FeCo4 (P-3m1)

The starting structure is that of Co (P6_3/mmc), with 1/5 of the Co replaced by Fe in one ordered arrangement.

Method
Structure relaxed by PBEsol in our DFT code. Also run on that structure: the hybrid HSE06 (our DFT code). Relaxed separately: the machine-learned potential PET-OMat-S.

Computing times, on virtual CPUs of a shared AMD EPYC server
Method | k-points | One run
PBEsol (our DFT code) | 14×14×2 | 69 s on 1 CPU
r2SCAN (our DFT code) | 14×14×2 | 62 s on 1 CPU
HSE06 (our DFT code) | 13×13×2 | 44 s on 16 CPUs
PET-OMat-S | n/a | under 1 s on 1 CPU
PBEsol+DMFT (w2dynamics) | 22×22×2 | not given
One run is the wall time to compute the 10-atom cell from scratch, at fixed geometry with those k-points, plus any analysis of its bands, orbitals and charges, which differs between methods. DMFT's k-points and times are for primitive cells, which can have fewer atoms, and one run covers its bands and all the iterations of its loop.

HSE06 tends to make a metal's bands too wide and its moments too large, so a GGA is often nearer to measurement. Bulk FeCo4 was computed with parallel spins. At its relaxed geometry under PBEsol, the lower of two antiparallel starts ends within 15 meV per magnetic atom, so the true order is left open.

Structure
The crystal is trigonal (P-3m1). Its primitive cell in POSCAR format:
FeCo4
1.0
2.4535 0 0
-1.2267 2.1248 0
0 0 20.1577
Fe Co
2 8
Direct
0.3333 0.6667 0.8482
0.6667 0.3333 0.1518
0.6667 0.3333 0.9511
0.3333 0.6667 0.0489
0.3333 0.6667 0.254
0.6667 0.3333 0.3522
0.3333 0.6667 0.4508
0.6667 0.3333 0.5492
0.3333 0.6667 0.6478
0.6667 0.3333 0.746

Stability
At 0 K, PBEsol finds no imaginary vibration at the zone centre, though r2SCAN in our DFT code finds it unstable, with imaginary vibration at the zone centre (down to 51i cm⁻¹). In PBEsol it is unstable against its elements.

Properties
Property | Method and value
Formation energy (eV/atom) | PBEsol gives 0.042, PET-OMat-S gives 0.031
Spin moment per atom (μB) | PBEsol gives 1.69, HSE06 gives 2.05
Volume per atom (Å³) | PBEsol gives 10.51, PET-OMat-S gives 10.94
Bulk modulus (GPa) | PBEsol gives 210, PET-OMat-S gives 55

It has no band gap in PBEsol, and the states at the Fermi level are mainly Co d and Fe d. It has none in HSE06 either. Local-orbital LDA in the program CP2K has no result, as it didn't converge within the allowed steps. Dynamical mean-field theory (PBEsol+DMFT in w2dynamics; U = 7.3 eV and J = 0.88 eV on Co d; U = 6.6 eV and J = 0.82 eV on Fe d) describes the paramagnet at 600 K. Such results depend on U and J. The paramagnet is a metal whose quasiparticles are damped, so its mass enhancement is rough. It has a mass enhancement of 2.1 and unscreened d moments of up to 1.2 μB.